Crystal record: GeVCSn (R3m)

GeVCSn was built from GeSiCSn (R3m; itself made from SiGe by substitution) by replacing Si by V.

How was it computed?
rev-vdW-DF2: plane-wave DFT (VASP), gave the structure
r2SCAN+rVV10: meta-GGA DFT (VASP), at the rev-vdW-DF2 geometry

Computing times, on virtual CPUs of a shared server
Method | k-points | One run
rev-vdW-DF2 (VASP) | 13×13×13 | 4.3 min on 1 CPU
r2SCAN+rVV10 (VASP) | 13×13×13 | 10 min on 1 CPU
One run is the wall time to compute the 4-atom cell from scratch, at fixed geometry with those k-points, plus any analysis of its bands, orbitals and charges, which differs between methods.

A machine-learned potential finds that this structure, once disturbed, distorts and gains at least 131 meV per atom. The density of states is a broadened average over interpolated bands, and can be 20% or more from the value at the Fermi level itself. The formation energy's elemental references include diamond-cubic C. The Fermi velocity is from interpolated bands, which at times puts it 10 to 20% too low.

Where are the atoms?
The crystal is trigonal (R3m). Its primitive cell in JSON:
{"lattice_angstrom": [[-3.1397, 0.0, 0.0], [1.5699, -2.7191, 0.0], [1.5699, 0.9064, 8.3903]], "species": ["C", "V", "Ge", "Sn"], "fractional": [[0.2626, 0.1313, 0.3939], [0.9802, 0.4901, 0.4704], [0.1826, 0.5913, 0.7739], [0.0745, 0.0373, 0.1118]]}

What does the calculation predict?
Property | rev-vdW-DF2 | r2SCAN+rVV10
Formation energy (eV/atom) | 0.376 | n/a
Volume per atom (Å³) | 17.91 | n/a
Density of states at E_F (states/eV per atom) | 0.58 | 0.49
Mean Fermi velocity (10⁵ m/s) | 5.2 | 6.0

It has no band gap in rev-vdW-DF2, and the states at the Fermi level are mainly V d.

What is known of its stability?
In rev-vdW-DF2 it is unstable against its elements.